Relaxed structures: InGaN2

A uniaxial stress strained InGaN2 along [010]. Positive strain is tensile. Indices refer to the conventional cell of the ordered crystal (Pmn21). The atoms and the rest of the lattice relaxed, so that the only stress is the imposed one.

InGaN2 (Pmn21), -2% uniaxial strain along [010], relaxed in PBE (VASP):
{"group": "Pmn2_1", "cell": {"a": 3.412, "b": 5.827, "c": 5.504}, "sites": [["Ga", "2a", 0, 0.4203, 0.0003], ["In", "2a", 0, 0.0926, 0.4979], ["N", "2a", 0, 0.1032, 0.1057], ["N", "2a", 0, 0.4427, 0.6361]]}

InGaN2 (Pmn21), -1% uniaxial strain along [010], relaxed in PBE (VASP):
{"group": "Pmn2_1", "cell": {"a": 3.399, "b": 5.886, "c": 5.492}, "sites": [["Ga", "2a", 0, 0.4199, 0.0005], ["In", "2a", 0, 0.0931, 0.4988], ["N", "2a", 0, 0.1047, 0.1053], ["N", "2a", 0, 0.4414, 0.6354]]}

InGaN2 (Pmn21), +1% uniaxial strain along [010], relaxed in PBE (VASP):
{"group": "Pmn2_1", "cell": {"a": 3.375, "b": 6.005, "c": 5.467}, "sites": [["Ga", "2a", 0, 0.4194, 0.0009], ["In", "2a", 0, 0.0939, 0.5007], ["N", "2a", 0, 0.1075, 0.1044], ["N", "2a", 0, 0.4389, 0.6341]]}

InGaN2 (Pmn21), +2% uniaxial strain along [010], relaxed in PBE (VASP):
{"group": "Pmn2_1", "cell": {"a": 3.364, "b": 6.064, "c": 5.453}, "sites": [["Ga", "2a", 0, 0.4191, 0.0011], ["In", "2a", 0, 0.0943, 0.5016], ["N", "2a", 0, 0.1087, 0.1038], ["N", "2a", 0, 0.4378, 0.6334]]}

InGaN2 (Pmn21), +2% uniaxial strain along [010], other dimensions held, relaxed in PBE (VASP):
{"group": "Pmn2_1", "cell": {"a": 3.387, "b": 6.064, "c": 5.48}, "sites": [["Ga", "2a", 0, 0.4191, 0.0011], ["In", "2a", 0, 0.0937, 0.5011], ["N", "2a", 0, 0.108, 0.1042], ["N", "2a", 0, 0.438, 0.6336]]}
